Computed properties of WRh3 (I4/mmm)

This crystal was built from WRh3 (P63/mmc) by relaxing it anew from a structure of space group I4/mmm.

We optimised the atoms and lattice with plane-wave r2SCAN in our DFT code, keeping the symmetry. For comparison we relaxed it with the hybrid HSE06 (our DFT code), PBEsol (our DFT code) and the machine-learned potential PET-MAD-S 1.6.

Computing times, on virtual CPUs of a shared AMD EPYC server
Method | k-points | One run
r2SCAN (our DFT code) | 10×10×10 | 98 s on 1 CPU
PBEsol (our DFT code) | 10×10×10 | 50 s on 1 CPU
mBEEF (VASP) | 10×10×10 | not given
r2SCAN+rVV10 (VASP) | 10×10×10 | not given
HSEsol (our DFT code) | 8×8×8 | 49 s on 8 CPUs
HSE06 (our DFT code) | 8×8×8 | 58 s on 8 CPUs
PET-MAD-S 1.6 | n/a | under 1 s on 1 CPU
One run is the wall time to compute the 8-atom cell from scratch, at fixed geometry with those k-points, plus any analysis of its bands, orbitals and charges, which differs between methods.

HSE06 tends to make a metal's bands too wide and its moments too large, so a GGA is often nearer to measurement. The density of states is a broadened average over interpolated bands, and can be 20% or more from the value at the Fermi level itself.

Tetragonal, I4/mmm (No. 139), with a = 3.834 Å, c = 15.344 Å
Rh 4c (0, 1/2, 0), 4d (0, 1/2, 1/4), 4e (0, 0, 0.3786)
W 4e (0, 0, 0.1288)

Property | Method and value
Formation energy (eV/atom) | r2SCAN gives −0.238, HSE06 gives −0.325, PBEsol gives −0.255, PET-MAD-S 1.6 gives −0.221
Volume per atom (Å³) | r2SCAN gives 14.10, HSE06 gives 13.88, PBEsol gives 13.91, PET-MAD-S 1.6 gives 14.13
Bulk modulus (GPa) | r2SCAN gives 309, HSE06 gives 325, PBEsol gives 317, PET-MAD-S 1.6 gives 251
Density of states at E_F (states/eV per atom) | r2SCAN gives 0.66, HSE06 gives 0.43, PBEsol gives 0.69
Shear modulus (GPa) | r2SCAN gives 163, HSE06 gives 172, PBEsol gives 172, PET-MAD-S 1.6 gives 132
Debye temperature from elasticity (K) | r2SCAN gives 461, HSE06 gives 472, PBEsol gives 471, PET-MAD-S 1.6 gives 414

It has no band gap in r2SCAN, and the states at the Fermi level are mainly Rh d. It has none in HSEsol or HSE06 either.

A sample of this composition has been made, with a cell that fits P63/mmc (quoted by Giessen et al., 1966).

At 0 K, PBEsol finds no imaginary vibration at the zone centre. In r2SCAN another structure, of space group P63/mmc, lies 43 meV/atom lower.